Relaxed structures: TaNb2P3

In TaNb2P3, every P atom was replaced by N or Sb. Each began in the structure of TaNb2P3, and the atoms and the lattice relaxed within its symmetry.

TaNb2P3 (Imm2), relaxed in r2SCAN (our DFT code):
{"group": "Imm2", "cell": {"a": 3.332, "b": 3.332, "c": 34.361}, "sites": [["Nb", "2a", 0, 0, 0.1665], ["Nb", "2a", 0, 0, 0.8337], ["Nb", "2b", 0, 0.5, 0.083], ["Nb", "2b", 0, 0.5, 0.7501], ["P", "2a", 0, 0, 0.3058], ["P", "2a", 0, 0, 0.6388], ["P", "2a", 0, 0, 0.9725], ["P", "2b", 0, 0.5, 0.2223], ["P", "2b", 0, 0.5, 0.5554], ["P", "2b", 0, 0.5, 0.8894], ["Ta", "2a", 0, 0, 0.5], ["Ta", "2b", 0, 0.5, 0.4171]]}

TaNb2P3 (Imm2), relaxed in r2SCAN+rVV10 (our DFT code):
{"group": "Imm2", "cell": {"a": 3.326, "b": 3.327, "c": 34.267}, "sites": [["Nb", "2a", 0, 0, 0.083], ["Nb", "2a", 0, 0, 0.7501], ["Nb", "2b", 0, 0.5, 0.1665], ["Nb", "2b", 0, 0.5, 0.8337], ["P", "2a", 0, 0, 0.2223], ["P", "2a", 0, 0, 0.5554], ["P", "2a", 0, 0, 0.8895], ["P", "2b", 0, 0.5, 0.3059], ["P", "2b", 0, 0.5, 0.6388], ["P", "2b", 0, 0.5, 0.9725], ["Ta", "2a", 0, 0, 0.4171], ["Ta", "2b", 0, 0.5, 0.5]]}

TaNb2P3 (Imm2), relaxed in HISS (our DFT code):
{"group": "Imm2", "cell": {"a": 3.307, "b": 3.309, "c": 34.014}, "sites": [["Nb", "2a", 0, 0, 0.1666], ["Nb", "2a", 0, 0, 0.8335], ["Nb", "2b", 0, 0.5, 0.4167], ["Nb", "2b", 0, 0.5, 0.7502], ["P", "2a", 0, 0, 0.0274], ["P", "2a", 0, 0, 0.361], ["P", "2a", 0, 0, 0.6944], ["P", "2b", 0, 0.5, 0.2778], ["P", "2b", 0, 0.5, 0.6108], ["P", "2b", 0, 0.5, 0.9441], ["Ta", "2a", 0, 0, 0.4997], ["Ta", "2b", 0, 0.5, 0.083]]}

TaNb2P3 (Imm2), relaxed in optB88-vdW (CP2K):
{"group": "Imm2", "cell": {"a": 3.354, "b": 3.354, "c": 34.564}, "sites": [["Nb", "2a", 0, 0, 0.0828], ["Nb", "2a", 0, 0, 0.7501], ["Nb", "2b", 0, 0.5, 0.1664], ["Nb", "2b", 0, 0.5, 0.8338], ["P", "2a", 0, 0, 0.2223], ["P", "2a", 0, 0, 0.5552], ["P", "2a", 0, 0, 0.8897], ["P", "2b", 0, 0.5, 0.306], ["P", "2b", 0, 0.5, 0.6387], ["P", "2b", 0, 0.5, 0.9725], ["Ta", "2a", 0, 0, 0.4172], ["Ta", "2b", 0, 0.5, 0.4999]]}

TaNb2N3 (Imm2), relaxed in r2SCAN (our DFT code):
{"group": "Imm2", "cell": {"a": 2.903, "b": 2.903, "c": 30.864}, "sites": [["N", "2a", 0, 0, 0.2774], ["N", "2a", 0, 0, 0.6096], ["N", "2a", 0, 0, 0.9451], ["N", "2b", 0, 0.5, 0.0273], ["N", "2b", 0, 0.5, 0.361], ["N", "2b", 0, 0.5, 0.6939], ["Nb", "2a", 0, 0, 0.4171], ["Nb", "2a", 0, 0, 0.7502], ["Nb", "2b", 0, 0.5, 0.1667], ["Nb", "2b", 0, 0.5, 0.8337], ["Ta", "2a", 0, 0, 0.0832], ["Ta", "2b", 0, 0.5, 0.5001]]}

TaNb2N3 (Imm2), relaxed in PBEsol (our DFT code):
{"group": "Imm2", "cell": {"a": 2.886, "b": 2.887, "c": 30.69}, "sites": [["N", "2a", 0, 0, 0.0273], ["N", "2a", 0, 0, 0.3609], ["N", "2a", 0, 0, 0.694], ["N", "2b", 0, 0.5, 0.2775], ["N", "2b", 0, 0.5, 0.6099], ["N", "2b", 0, 0.5, 0.9449], ["Nb", "2a", 0, 0, 0.1668], ["Nb", "2a", 0, 0, 0.8336], ["Nb", "2b", 0, 0.5, 0.417], ["Nb", "2b", 0, 0.5, 0.7501], ["Ta", "2a", 0, 0, 0.5], ["Ta", "2b", 0, 0.5, 0.0833]]}

TaNb2Sb3 (Imm2), relaxed in PBEsol (our DFT code):
{"group": "Imm2", "cell": {"a": 3.701, "b": 3.702, "c": 36.223}, "sites": [["Nb", "2a", 0, 0, 0.1671], ["Nb", "2a", 0, 0, 0.8341], ["Nb", "2b", 0, 0.5, 0.4175], ["Nb", "2b", 0, 0.5, 0.7507], ["Sb", "2a", 0, 0, 0.0268], ["Sb", "2a", 0, 0, 0.3604], ["Sb", "2a", 0, 0, 0.6936], ["Sb", "2b", 0, 0.5, 0.277], ["Sb", "2b", 0, 0.5, 0.6103], ["Sb", "2b", 0, 0.5, 0.9435], ["Ta", "2a", 0, 0, 0.5005], ["Ta", "2b", 0, 0.5, 0.0837]]}

TaNb2Sb3 (Imm2), relaxed in r2SCAN+rVV10 (our DFT code):
{"group": "Imm2", "cell": {"a": 3.715, "b": 3.716, "c": 36.532}, "sites": [["Nb", "2a", 0, 0, 0.4176], ["Nb", "2a", 0, 0, 0.7505], ["Nb", "2b", 0, 0.5, 0.1668], ["Nb", "2b", 0, 0.5, 0.8341], ["Sb", "2a", 0, 0, 0.2771], ["Sb", "2a", 0, 0, 0.6102], ["Sb", "2a", 0, 0, 0.9439], ["Sb", "2b", 0, 0.5, 0.0269], ["Sb", "2b", 0, 0.5, 0.3606], ["Sb", "2b", 0, 0.5, 0.6937], ["Ta", "2a", 0, 0, 0.0834], ["Ta", "2b", 0, 0.5, 0.5006]]}

TaNb2Sb3 (Imm2), relaxed in HISS (our DFT code):
{"group": "Imm2", "cell": {"a": 3.696, "b": 3.699, "c": 36.185}, "sites": [["Nb", "2a", 0, 0, 0.4174], ["Nb", "2a", 0, 0, 0.7506], ["Nb", "2b", 0, 0.5, 0.1671], ["Nb", "2b", 0, 0.5, 0.834], ["Sb", "2a", 0, 0, 0.277], ["Sb", "2a", 0, 0, 0.6104], ["Sb", "2a", 0, 0, 0.9435], ["Sb", "2b", 0, 0.5, 0.0269], ["Sb", "2b", 0, 0.5, 0.3604], ["Sb", "2b", 0, 0.5, 0.6937], ["Ta", "2a", 0, 0, 0.0836], ["Ta", "2b", 0, 0.5, 0.5005]]}

TaNb2Sb3 (Imm2), relaxed in optB88-vdW (CP2K):
{"group": "Imm2", "cell": {"a": 3.767, "b": 3.767, "c": 37.283}, "sites": [["Nb", "2a", 0, 0, 0.1667], ["Nb", "2a", 0, 0, 0.834], ["Nb", "2b", 0, 0.5, 0.4176], ["Nb", "2b", 0, 0.5, 0.7504], ["Sb", "2a", 0, 0, 0.027], ["Sb", "2a", 0, 0, 0.3608], ["Sb", "2a", 0, 0, 0.6937], ["Sb", "2b", 0, 0.5, 0.2773], ["Sb", "2b", 0, 0.5, 0.6101], ["Sb", "2b", 0, 0.5, 0.9441], ["Ta", "2a", 0, 0, 0.5004], ["Ta", "2b", 0, 0.5, 0.0832]]}
